Crystal record: Si2CSn (Cm)

This crystal was modelled from Si2GeSn (Cm; itself made from Si by substitution) by replacing Ge by C.

Method
r2SCAN: meta-GGA DFT (VASP), gave the structure
PBEsol: plane-wave DFT (GPAW), relaxed for itself
PET-OMAD-S: machine-learned potential, relaxed for itself

Computing times, on virtual CPUs of a shared server
Method | k-points | One run
r2SCAN (VASP) | 9×6×9 | not given
r2SCAN (GPAW) | 9×6×9 | 11 min on 8 CPUs
PBEsol (GPAW) | 9×6×9 | 4 min on 8 CPUs
PET-OMAD-S | n/a | under 1 s on 1 CPU
One run is the wall time to compute the 8-atom cell from scratch, at fixed geometry with those k-points, plus any analysis of its bands, orbitals and charges, which differs between methods.

The density of states is a broadened average over interpolated bands, and can be 20% or more from the value at the Fermi level itself. The formation energy's elemental references include diamond-cubic C.

Structure
data_Si2CSn
_symmetry_space_group_name_H-M 'Cm'
_symmetry_Int_Tables_number 8
_cell_length_a 14.025
_cell_length_b 3.522
_cell_length_c 6.485
_cell_angle_alpha 90
_cell_angle_beta 117.13
_cell_angle_gamma 90
loop_
_atom_site_label
_atom_site_fract_x
_atom_site_fract_y
_atom_site_fract_z
Si1 0.773 0 0.1029
Si2 0.6908 0 0.3294
Si3 0.1896 0 0.871
Si4 0.4968 0 0.84
C1 0.5402 0 0.171
C2 0.0376 0 0.7422
Sn1 0.9834 0 0.3103
Sn2 0.2885 0 0.6333

Properties
Formation energy (eV/atom): r2SCAN gives 0.465, PBEsol gives 0.453, PET-OMAD-S gives 0.424
Volume per atom (Å³): r2SCAN gives 17.82, PBEsol gives 17.57, PET-OMAD-S gives 17.45
Bulk modulus (GPa): PET-OMAD-S gives 94
Density of states within 0.4 eV of E_F (states/eV per atom): r2SCAN gives 0.21, PBEsol gives 0.25

It has no band gap in r2SCAN.

Stability
At 0 K, PET-OMAD-S finds no imaginary vibration in a supercell of 32 atoms. In r2SCAN it is unstable against its elements.